Relaxed structures: Cs2PbSnBr6

In Cs2PbSnBr6, a fraction x of the Pb atoms was replaced by Ca. Every composition used one cell of 20 atoms with 2 of these sites, and the atoms and the lattice relaxed.

Cs2CaSnBr6 (P4/mmm), relaxed in PBE (GPAW):
{"group": "P4/mmm", "cell": {"a": 5.838, "c": 11.701}, "sites": [["Br", "2e", 0, 0.5, 0.5], ["Br", "2f", 0, 0.5, 0], ["Br", "2g", 0, 0, 0.2541], ["Ca", "1b", 0, 0, 0.5], ["Cs", "2h", 0.5, 0.5, 0.2531], ["Sn", "1a", 0, 0, 0]]}
